Relaxed structures: Nb2CN

In Nb2CN at 4.5 GPa, every N atom was replaced by P, S or As. Each began in the structure of Nb2CN, and the atoms and the lattice relaxed at 4.5 GPa within its symmetry.

Nb2CN (Pmc21), at 4.5 GPa, relaxed in r2SCAN (VASP):
{"group": "Pmc2_1", "cell": {"a": 3.271, "b": 5.6, "c": 5.819}, "sites": [["C", "2b", 0.5, 0.1688, 0.0089], ["N", "2a", 0, 0.3233, 0.5183], ["Nb", "2a", 0, 0.3439, 0.8628], ["Nb", "2b", 0.5, 0.1719, 0.3601]]}

Nb2CN (Pmc21), at 4.5 GPa, relaxed in PBEsol (VASP):
{"group": "Pmc2_1", "cell": {"a": 3.24, "b": 5.543, "c": 5.81}, "sites": [["C", "2b", 0.5, 0.1704, 0.0114], ["N", "2a", 0, 0.3253, 0.5174], ["Nb", "2a", 0, 0.3425, 0.86], ["Nb", "2b", 0.5, 0.1705, 0.3611]]}

Nb2CN (Pmc21), at 4.5 GPa, relaxed in optB88-vdW (CP2K):
{"group": "Pmc2_1", "cell": {"a": 3.288, "b": 5.625, "c": 5.872}, "sites": [["C", "2b", 0.5, 0.17, 0.0111], ["N", "2a", 0, 0.326, 0.5176], ["Nb", "2a", 0, 0.3415, 0.8608], ["Nb", "2b", 0.5, 0.1708, 0.3605]]}

Nb2CP (Pmc21), at 4.5 GPa, relaxed in r2SCAN (VASP):
{"group": "Pmc2_1", "cell": {"a": 3.183, "b": 5.851, "c": 5.989}, "sites": [["C", "2b", 0.5, 0.4433, 0.1287], ["Nb", "2a", 0, 0.4375, 0.874], ["Nb", "2b", 0.5, 0.108, 0.218], ["P", "2a", 0, 0.1554, 0.5294]]}

Nb2CP (Pmc21), at 4.5 GPa, relaxed in PBEsol (VASP):
{"group": "Pmc2_1", "cell": {"a": 3.154, "b": 5.702, "c": 6.0}, "sites": [["C", "2b", 0.5, 0.4516, 0.1294], ["Nb", "2a", 0, 0.4307, 0.874], ["Nb", "2b", 0.5, 0.1074, 0.2188], ["P", "2a", 0, 0.1558, 0.5278]]}

Nb2CP (Pmc21), at 4.5 GPa, relaxed in optB88-vdW (CP2K):
{"group": "Pmc2_1", "cell": {"a": 3.208, "b": 5.898, "c": 6.018}, "sites": [["C", "2b", 0.5, 0.4447, 0.1291], ["Nb", "2a", 0, 0.4372, 0.8744], ["Nb", "2b", 0.5, 0.1086, 0.2166], ["P", "2a", 0, 0.1552, 0.5298]]}

Nb2CS (Pmc21), at 4.5 GPa, relaxed in r2SCAN (VASP):
{"group": "Pmc2_1", "cell": {"a": 3.255, "b": 5.897, "c": 6.117}, "sites": [["C", "2b", 0.5, 0.2169, 0.9522], ["Nb", "2a", 0, 0.4175, 0.9459], ["Nb", "2b", 0.5, 0.108, 0.2808], ["S", "2a", 0, 0.1933, 0.5711]]}

Nb2CS (Pmc21), at 4.5 GPa, relaxed in PBEsol (VASP):
{"group": "Pmc2_1", "cell": {"a": 3.208, "b": 5.868, "c": 6.001}, "sites": [["C", "2b", 0.5, 0.2187, 0.9453], ["Nb", "2a", 0, 0.4255, 0.947], ["Nb", "2b", 0.5, 0.1091, 0.2788], ["S", "2a", 0, 0.1863, 0.5788]]}

Nb2CS (Pmc21), at 4.5 GPa, relaxed in optB88-vdW (CP2K):
{"group": "Pmc2_1", "cell": {"a": 3.282, "b": 5.939, "c": 6.132}, "sites": [["C", "2b", 0.5, 0.2187, 0.9503], ["Nb", "2a", 0, 0.4197, 0.9469], ["Nb", "2b", 0.5, 0.1074, 0.2806], ["S", "2a", 0, 0.191, 0.5723]]}

Nb2CAs (Pmc21), at 4.5 GPa, relaxed in r2SCAN (VASP):
{"group": "Pmc2_1", "cell": {"a": 3.38, "b": 6.039, "c": 6.146}, "sites": [["As", "2a", 0, 0.1886, 0.575], ["C", "2b", 0.5, 0.2288, 0.9505], ["Nb", "2a", 0, 0.4113, 0.952], ["Nb", "2b", 0.5, 0.0931, 0.2725]]}

Nb2CAs (Pmc21), at 4.5 GPa, relaxed in PBEsol (VASP):
{"group": "Pmc2_1", "cell": {"a": 3.304, "b": 6.017, "c": 6.071}, "sites": [["As", "2a", 0, 0.1833, 0.586], ["C", "2b", 0.5, 0.2259, 0.9402], ["Nb", "2a", 0, 0.4199, 0.9539], ["Nb", "2b", 0.5, 0.1027, 0.2698]]}

Nb2CAs (Pmc21), at 4.5 GPa, relaxed in optB88-vdW (CP2K):
{"group": "Pmc2_1", "cell": {"a": 3.405, "b": 6.078, "c": 6.201}, "sites": [["As", "2a", 0, 0.1886, 0.5757], ["C", "2b", 0.5, 0.2279, 0.9494], ["Nb", "2a", 0, 0.4109, 0.9532], ["Nb", "2b", 0.5, 0.0944, 0.2717]]}
